Relaxed structures: Fe2Co3

The outermost plane of Fe on both faces of a (0001) film of Fe2Co3 was replaced by Mn, Ni or Ru. The film has 5 atoms in its cell. They relaxed, at the in-plane lattice that an earlier step gave it.

A (0001) film of Fe2Co3, about 10 Å thick ({111} on the underlying cubic axes), spin-polarized, not the ground state, relaxed in PBEsol (our DFT code):
5
Lattice="2.4531 0 0 -1.2265 2.1244 0 0 0 21.0302" pbc="T T F"
Fe 0 0 6.483
Co 1.227 0.708 8.523
Co 0 1.416 10.515
Co 0 0 12.508
Fe 1.227 0.708 14.547

A (0001) film of Fe2Co3, about 10 Å thick ({111} on the underlying cubic axes), spin-polarized, not the ground state, relaxed in BEEF-vdW (VASP):
5
Lattice="2.4531 0 0 -1.2265 2.1244 0 0 0 21.0302" pbc="T T F"
Fe 0 0 6.338
Co 1.227 0.708 8.461
Co 0 1.416 10.515
Co 0 0 12.569
Fe 1.227 0.708 14.693

A (0001) film of Fe2Co3, about 10 Å thick ({111} on the underlying cubic axes), spin-polarized, not the ground state, relaxed in LDA (VASP):
5
Lattice="2.4531 0 0 -1.2265 2.1244 0 0 0 21.0302" pbc="T T F"
Fe 0 0 6.582
Co 1.227 0.708 8.556
Co 0 1.416 10.515
Co 0 0 12.474
Fe 1.227 0.708 14.448

A (0001) film of Fe2Co3, about 10 Å thick ({111} on the underlying cubic axes), with Mn for the outermost Fe, spin-polarized, relaxed in PBEsol (our DFT code) (doubtful):
5
Lattice="2.4531 0 0 -1.2265 2.1244 0 0 0 21.0633" pbc="T T F"
Mn 0 0 6.631
Co 1.227 0.708 8.524
Co 0 1.416 10.532
Co 0 0 12.539
Mn 1.227 0.708 14.432

A (0001) film of Fe2Co3, about 10 Å thick ({111} on the underlying cubic axes), with Mn for the outermost Fe, spin-polarized, relaxed in LDA (VASP):
5
Lattice="2.4531 0 0 -1.2265 2.1244 0 0 0 21.0633" pbc="T T F"
Mn 0 0 6.716
Co 1.227 0.708 8.556
Co 0 1.416 10.532
Co 0 0 12.507
Mn 1.227 0.708 14.347

A (0001) film of Fe2Co3, about 10 Å thick ({111} on the underlying cubic axes), with Ni for the outermost Fe, spin-polarized, relaxed in PBEsol (our DFT code):
5
Lattice="2.4531 0 0 -1.2265 2.1244 0 0 0 21.0633" pbc="T T F"
Ni 0 0 6.564
Co 1.227 0.708 8.534
Co 0 1.416 10.532
Co 0 0 12.529
Ni 1.227 0.708 14.499

A (0001) film of Fe2Co3, about 10 Å thick ({111} on the underlying cubic axes), with Ni for the outermost Fe, spin-polarized, relaxed in BEEF-vdW (VASP):
5
Lattice="2.4531 0 0 -1.2265 2.1244 0 0 0 21.0633" pbc="T T F"
Ni 0 0 6.44
Co 1.227 0.708 8.479
Co 0 1.416 10.532
Co 0 0 12.584
Ni 1.227 0.708 14.623

A (0001) film of Fe2Co3, about 10 Å thick ({111} on the underlying cubic axes), with Ni for the outermost Fe, spin-polarized, relaxed in LDA (VASP):
5
Lattice="2.4531 0 0 -1.2265 2.1244 0 0 0 21.0633" pbc="T T F"
Ni 0 0 6.642
Co 1.227 0.708 8.576
Co 0 1.416 10.532
Co 0 0 12.487
Ni 1.227 0.708 14.421

A (0001) film of Fe2Co3, about 10 Å thick ({111} on the underlying cubic axes), with Ru for the outermost Fe, spin-polarized, relaxed in PBEsol (our DFT code):
5
Lattice="2.4531 0 0 -1.2265 2.1244 0 0 0 21.0633" pbc="T T F"
Ru 0 0 6.46
Co 1.227 0.708 8.545
Co 0 1.416 10.532
Co 0 0 12.518
Ru 1.227 0.708 14.603

A (0001) film of Fe2Co3, about 10 Å thick ({111} on the underlying cubic axes), with Ru for the outermost Fe, spin-polarized, relaxed in BEEF-vdW (VASP):
5
Lattice="2.4531 0 0 -1.2265 2.1244 0 0 0 21.0633" pbc="T T F"
Ru 0 0 6.319
Co 1.227 0.708 8.484
Co 0 1.416 10.532
Co 0 0 12.58
Ru 1.227 0.708 14.744

A (0001) film of Fe2Co3, about 10 Å thick ({111} on the underlying cubic axes), with Ru for the outermost Fe, spin-polarized, relaxed in LDA (VASP) (doubtful):
5
Lattice="2.4531 0 0 -1.2265 2.1244 0 0 0 21.0633" pbc="T T F"
Ru 0 0 6.548
Co 1.227 0.708 8.585
Co 0 1.416 10.532
Co 0 0 12.478
Ru 1.227 0.708 14.515
